CrMo4Ni (P3m1)

CrMo4Ni was built from WMo4Ni (P3m1; itself made from Mo by substitution) by replacing W by Cr.

Method
Structure relaxed by PBEsol in the program VASP. Also run on that structure: BEEF-vdW (VASP). Relaxed separately: the machine-learned potential SevenNet-0.

Computing times, on virtual CPUs of a shared Intel Xeon server
Method | k-points | One run
PBEsol (VASP) | 16×16×3 | not given
BEEF-vdW (VASP) | 16×16×3 | not given
r2SCAN (Quantum ESPRESSO) | 16×16×3 | 18 min on 16 CPUs
SevenNet-0 | n/a | under 1 s on 1 CPU
One run is the wall time to compute the 6-atom cell from scratch, at fixed geometry with those k-points, plus any analysis of its bands, orbitals and charges, which differs between methods.

A machine-learned potential finds that this structure, once disturbed, distorts and gains at least 304 meV per atom. BEEF-vdW is a GGA with nonlocal correlation for dispersion forces, fitted with surface chemistry in mind. The density of states is a broadened average over interpolated bands, and can be 20% or more from the value at the Fermi level itself. The spins were started parallel, and another order may lie lower. A review of the runs doubts the spin moment per atom and density of states from r2SCAN (Quantum ESPRESSO), as the run may have ended in a false, metastable or unconverged electronic or spin state.

Structure
The crystal is trigonal (P3m1). Its primitive cell in POSCAR format:
CrMo4Ni
1.0
2.69 0 0
-1.345 2.3296 0
0 0 13.5543
Ni Mo Cr
1 4 1
Direct
0.6667 0.3333 0.3287
0.3333 0.6667 0.1696
0 0 0.4845
0.3333 0.6667 0.666
0.6667 0.3333 0.8453
0 0 0.0058

Properties
Property | Method and value
Formation energy (eV/atom) | PBEsol gives 0.386, SevenNet-0 gives 0.067
Spin moment per atom (μB) | PBEsol gives 0.03, BEEF-vdW gives 0.11
Volume per atom (Å³) | PBEsol gives 14.16, SevenNet-0 gives 14.32
Density of states at E_F (states/eV per atom) | PBEsol gives 1.18, BEEF-vdW gives 1.15

It has no band gap in PBEsol, and the states at the Fermi level are mainly Mo d and Cr d.

Stability
At 0 K, SevenNet-0 finds almost no stiffness against one strain. In PBEsol it is unstable against its elements.